Crystal record: Ta3V3Pt2 (R32)

This crystal was derived from V3Pt (Pm-3n) by replacing 50% of the V by Ta in an ordered pattern.

We optimised the atoms and lattice with plane-wave PBEsol in GPAW, keeping the symmetry. We then ran SCAN+rVV10 (VASP) on the result. For comparison we relaxed it with the machine-learned potential MACE-MPA-0 and r2SCAN (VASP).

Computing times, on virtual CPUs of a shared Intel Xeon server
Method | k-points | One run
PBEsol (GPAW) | 7×7×7 | 2.6 min on 4 CPUs
r2SCAN (VASP) | 7×7×7 | not given
SCAN+rVV10 (VASP) | 7×7×7 | not given
MACE-MPA-0 | n/a | under 1 s on 1 CPU
PBEsol+DMFT (w2dynamics) | 8×8×8 | not given
One run is the wall time to compute the 8-atom cell from scratch, at fixed geometry with those k-points, plus any analysis of its bands, orbitals and charges, which differs between methods. DMFT's k-points and times are for primitive cells, which can have fewer atoms, and one run covers its bands and all the iterations of its loop.

SCAN+rVV10 is the meta-GGA SCAN with nonlocal correlation for dispersion forces. The density of states is a broadened average over interpolated bands, and can be 20% or more from the value at the Fermi level itself.

The crystal is trigonal, R32 (No. 155, hexagonal axes), with a = 7.004 Å, c = 8.644 Å. Its sites are V 9d (0, 0.2426, 0); Ta 9e (0, 0.7452, 1/2); Pt 6c (0, 0, 0.250).

Property | Method and value
Formation energy (eV/atom) | PBEsol gives −0.407, MACE-MPA-0 gives −0.444, r2SCAN gives −0.454
Volume per atom (Å³) | PBEsol gives 15.30, MACE-MPA-0 gives 15.86, r2SCAN gives 15.56
Bulk modulus (GPa) | MACE-MPA-0 gives 240
Density of states within 0.4 eV of E_F (states/eV per atom) | PBEsol gives 1.17, r2SCAN gives 1.08, SCAN+rVV10 gives 1.05

It has no band gap in PBEsol, and the states at the Fermi level are mainly V d and Ta d. The hybrid HSE06 in the program VASP has no result, as it failed a test of convergence. Dynamical mean-field theory (PBEsol+DMFT in w2dynamics; U = 4.9 eV and J = 0.64 eV on V d) describes the paramagnet at 600 K. Such results depend on U and J. The paramagnet is a Fermi liquid. It has a mass enhancement of 1.3 and no large unscreened d moment.

At 0 K, MACE-MPA-0 finds no imaginary vibration in a supercell of 64 atoms. Its PBEsol energy of mixing from V3Pt and Ta3Pt in the Pm-3n structure is +15 meV/atom.